Trigonal AgZrSe2 from first principles

This crystal was built from LiZrSe2 (P-3m1) by replacing Li by Ag.

We optimised the atoms and lattice with plane-wave r2SCAN in our DFT code, keeping the symmetry. For comparison we relaxed it with the hybrid HSE06 (our DFT code).

Computing times, on virtual CPUs of a shared AMD EPYC server
Method | k-points | One run
r2SCAN (our DFT code) | 12×12×6 | 38 s on 1 CPU
r2SCAN (VASP) | 12×12×6 | not given
r2SCAN+D3(BJ) (our DFT code) | 12×12×6 | 22 s on 1 CPU
r2SCAN-L (VASP) | 12×12×6 | not given
HSE06 (our DFT code) | 10×10×5 | 37 s on 4 CPUs
HISS (our DFT code) | 10×10×5 | 34 s on 4 CPUs
One run is the wall time to compute the 4-atom cell from scratch, at fixed geometry with those k-points, plus any analysis of its bands, orbitals and charges, which differs between methods.

The plasma energy is the unscreened one, from the bands' slopes on the Fermi surface, which was sampled on a fine grid of its own, and not on the k-mesh. It is not the plasmon's energy, which is shifted by transitions between bands. Among metals that have been measured, Drude fits to optical data mostly come within 10% of such values for simple and noble metals. They are up to about 40% lower for transition metals and their compounds, and lower still for strongly correlated ones. The mean over directions is a root mean square, and can be far from the value in any one direction: here the values in the basal plane and along c differ by a factor of up to 2.8. The product ρλ of resistivity and mean free path follows from the Fermi surface alone, which was sampled on a fine grid of its own, and not on the k-mesh. It assumes one mean free path λ for all electrons, and gives neither ρ nor λ by itself. The smaller it is, the less resistivity a thin film's or wire's surfaces add. As a guide to real films it is rough: among metals that have been measured, fits to resistivity against thickness match it for some, and are larger for most, at times tenfold. The mean over directions is a harmonic one, and can be far from the value in any one direction: here the values in the basal plane and along c differ by a factor of up to 8.3. HSE06 tends to make a metal's bands too wide and its moments too large, so a GGA is often nearer to measurement.

Method | Formation energy (eV/atom) | Volume per atom (Å³) | Drude plasma energy (mean over directions), in eV | Resistivity times mean free path, ρλ (mean over directions), in 10⁻¹⁶ Ω m²
r2SCAN | −1.003 | 21.69 | 3.76 | 18.5
HSE06 | −0.993 | 21.64 | n/a | n/a

It has no band gap in r2SCAN, and the states at the Fermi level are mainly Zr d. It has none in HSE06 or HISS either.

At 0 K, PBEsol in our DFT code finds an imaginary vibration in a supercell of 128 atoms, which may only come from too few k-points, though local-orbital optB88-vdW in the program CP2K finds no imaginary vibration at the zone centre.

The crystal is trigonal, P-3m1 (No. 164), with a = 3.830 Å, c = 6.830 Å. Its sites are Ag 1a (0, 0, 0); Se 2d (1/3, 2/3, 0.263); Zr 1b (0, 0, 1/2).